Relaxed structures: La3ScPd12

One point defect at a time was put into La3ScPd12: Pd vacancy (site 3 of 5); Pd vacancy (site 5 of 5); La interstitial. The perfect cell has 32 atoms. Its lattice was held, and the atoms relaxed.

La3ScPd12 (P4/mmm), relaxed in r2SCAN:
{"group": "P4/mmm", "cell": {"a": 4.154, "c": 16.518}, "sites": [["La", "1a", 0, 0, 0], ["La", "2g", 0, 0, 0.2582], ["Pd", "1c", 0.5, 0.5, 0], ["Pd", "1d", 0.5, 0.5, 0.5], ["Pd", "2h", 0.5, 0.5, 0.2568], ["Pd", "4i", 0, 0.5, 0.1284], ["Pd", "4i", 0, 0.5, 0.3869], ["Sc", "1b", 0, 0, 0.5]]}

La3ScPd12 (P4/mmm), relaxed in PBEsol:
{"group": "P4/mmm", "cell": {"a": 4.108, "c": 16.336}, "sites": [["La", "1a", 0, 0, 0], ["La", "2g", 0, 0, 0.2574], ["Pd", "1c", 0.5, 0.5, 0], ["Pd", "1d", 0.5, 0.5, 0.5], ["Pd", "2h", 0.5, 0.5, 0.2565], ["Pd", "4i", 0, 0.5, 0.1282], ["Pd", "4i", 0, 0.5, 0.3859], ["Sc", "1b", 0, 0, 0.5]]}

A neutral Pd vacancy (site 3 of 5) in La3ScPd12 (P4/mmm), 32-atom cell, relaxed in r2SCAN:
{"group": "I4mm", "cell": {"a": 5.874, "c": 33.036}, "sites": [["La", "4b", 0, 0.5, 0.1291], ["La", "4b", 0, 0.5, 0.371], ["La", "4b", 0, 0.5, 0.4997], ["Pd", "2a", 0, 0, 0.0013], ["Pd", "2a", 0, 0, 0.2491], ["Pd", "2a", 0, 0, 0.3716], ["Pd", "2a", 0, 0, 0.4996], ["Pd", "2a", 0, 0, 0.6282], ["Pd", "2a", 0, 0, 0.7503], ["Pd", "2a", 0, 0, 0.8716], ["Pd", "8c", 0.2487, 0.2487, 0.6932], ["Pd", "8c", 0.2492, 0.2492, 0.5644], ["Pd", "8c", 0.2494, 0.2494, 0.3065], ["Pd", "8c", 0.2497, 0.2497, 0.9358], ["Sc", "4b", 0, 0.5, 0.2503]]}

A neutral Pd vacancy (site 3 of 5) in La3ScPd12 (P4/mmm), 32-atom cell, relaxed in PBEsol:
{"group": "I4mm", "cell": {"a": 5.81, "c": 32.671}, "sites": [["La", "4b", 0, 0.5, 0.1287], ["La", "4b", 0, 0.5, 0.3713], ["La", "4b", 0, 0.5, 0.4997], ["Pd", "2a", 0, 0, 0.0011], ["Pd", "2a", 0, 0, 0.2492], ["Pd", "2a", 0, 0, 0.3718], ["Pd", "2a", 0, 0, 0.4997], ["Pd", "2a", 0, 0, 0.6281], ["Pd", "2a", 0, 0, 0.7502], ["Pd", "2a", 0, 0, 0.8718], ["Pd", "8c", 0.249, 0.249, 0.6927], ["Pd", "8c", 0.2491, 0.2491, 0.5643], ["Pd", "8c", 0.2495, 0.2495, 0.307], ["Pd", "8c", 0.2498, 0.2498, 0.9359], ["Sc", "4b", 0, 0.5, 0.2503]]}

A neutral Pd vacancy (site 5 of 5) in La3ScPd12 (P4/mmm), 32-atom cell, relaxed in r2SCAN:
31
Lattice="-4.1538 4.1538 0 -4.1538 -4.1538 0 4.1538 0 16.518" pbc="T T T"
Pd -6.224 -2.077 0.017
Pd -2.084 -2.077 0.017
La -4.154 0.012 0.016
La -4.154 4.141 0.016
Pd -4.154 -2.077 2.148
Pd -6.231 0 2.161
Pd -2.077 0 2.161
Pd -4.154 2.077 2.155
Pd -2.001 -2.077 4.241
Pd -2.152 2.077 4.241
La -4.154 -0.094 4.33
La 0 0.094 4.33
Pd -6.231 0 6.384
Pd -2.077 0 6.384
Pd -4.154 2.077 6.396
Pd -2.12 -2.077 8.203
Pd -2.033 2.077 8.203
Sc -4.154 -0.037 8.252
Sc 0 0.037 8.252
Pd 0 -2.077 10.073
Pd -2.077 0 10.089
Pd 2.077 0 10.089
Pd 0 2.077 10.112
Pd -2.081 -2.077 12.258
La -4.154 0.009 12.252
La 0 -0.009 12.252
Pd -2.073 2.077 12.258
Pd 0 -2.077 14.403
Pd -2.077 0 14.398
Pd 2.077 0 14.398
Pd 0 2.077 14.392

A neutral Pd vacancy (site 5 of 5) in La3ScPd12 (P4/mmm), 32-atom cell, relaxed in PBEsol:
31
Lattice="-4.1082 4.1082 0 -4.1082 -4.1082 0 4.1082 0 16.3356" pbc="T T T"
Pd -6.156 -2.054 0.017
Pd -2.061 -2.054 0.017
La -4.108 0.013 0.016
La -4.108 4.096 0.016
Pd -4.108 -2.054 2.118
Pd -6.162 0 2.133
Pd -2.054 0 2.133
Pd -4.108 2.054 2.127
Pd -1.976 -2.054 4.188
Pd -2.132 2.054 4.188
La -4.108 -0.099 4.273
La 0 0.099 4.273
Pd -6.162 0 6.296
Pd -2.054 0 6.296
Pd -4.108 2.054 6.307
Pd -2.091 -2.054 8.115
Pd -2.017 2.054 8.115
Sc -4.108 -0.039 8.155
Sc 0 0.039 8.155
Pd 0 -2.054 9.979
Pd -2.054 0 9.994
Pd 2.054 0 9.994
Pd 0 2.054 10.016
Pd -2.056 -2.054 12.127
La -4.108 0.008 12.127
La 0 -0.008 12.127
Pd -2.052 2.054 12.127
Pd 0 -2.054 14.247
Pd -2.054 0 14.242
Pd 2.054 0 14.242
Pd 0 2.054 14.236

A neutral La interstitial in La3ScPd12 (P4/mmm), 32-atom cell, relaxed in r2SCAN:
33
Lattice="-4.1538 4.1538 0 -4.1538 -4.1538 0 4.1538 0 16.518" pbc="T T T"
Pd -4.154 -2.077 1.799
Pd -6.231 0 1.844
Pd -2.077 0 1.844
Pd -4.154 2.077 1.903
Pd -2.043 -2.077 3.836
La -4.154 -0.149 3.797
La 0 0.149 3.797
Pd -2.111 2.077 3.836
Pd -4.154 -2.077 5.969
La -4.154 2.077 5.969
Pd -6.231 0 6.125
Pd -2.077 0 6.125
Pd -2.394 -2.077 8.032
Pd -1.76 2.077 8.032
Sc -4.154 -0.355 8.257
Sc 0 0.355 8.257
Pd 0 -2.077 8.573
Pd -2.077 0 10.059
Pd 2.077 0 10.059
Pd 0 2.077 10.247
Pd 0 -2.077 10.915
La -4.154 -0.101 12.343
La 0 0.101 12.343
Pd -2.151 -2.077 12.393
Pd -2.003 2.077 12.393
Pd 0 -2.077 14.312
Pd -2.077 0 14.364
Pd 2.077 0 14.364
Pd 0 2.077 14.387
La -4.154 -0.011 16.334
La 0 0.011 16.334
Pd -2.077 -2.077 16.363
Pd -2.077 2.077 16.363

A neutral La interstitial in La3ScPd12 (P4/mmm), 32-atom cell, relaxed in PBEsol:
33
Lattice="-4.1082 4.1082 0 -4.1082 -4.1082 0 4.1082 0 16.3356" pbc="T T T"
Pd -4.108 -2.054 1.793
Pd -6.162 0 1.83
Pd -2.054 0 1.83
Pd -4.108 2.054 1.882
Pd -2.034 -2.054 3.805
La -4.108 -0.128 3.757
La 0 0.128 3.757
Pd -2.074 2.054 3.805
Pd -4.108 -2.054 5.886
La -4.108 2.054 5.896
Pd -6.162 0 6.036
Pd -2.054 0 6.036
Pd -2.366 -2.054 7.931
Pd -1.742 2.054 7.931
Sc -4.108 -0.342 8.151
Sc 0 0.342 8.151
Pd 0 -2.054 8.481
Pd -2.054 0 9.956
Pd 2.054 0 9.956
Pd 0 2.054 10.13
Pd 0 -2.054 10.8
La -4.108 -0.103 12.212
La 0 0.103 12.212
Pd -2.131 -2.054 12.255
Pd -1.977 2.054 12.255
Pd 0 -2.054 14.154
Pd -2.054 0 14.21
Pd 2.054 0 14.21
Pd 0 2.054 14.235
Pd -2.055 -2.054 16.19
La -4.108 -0.005 16.158
La 0 0.005 16.158
Pd -2.053 2.054 16.19
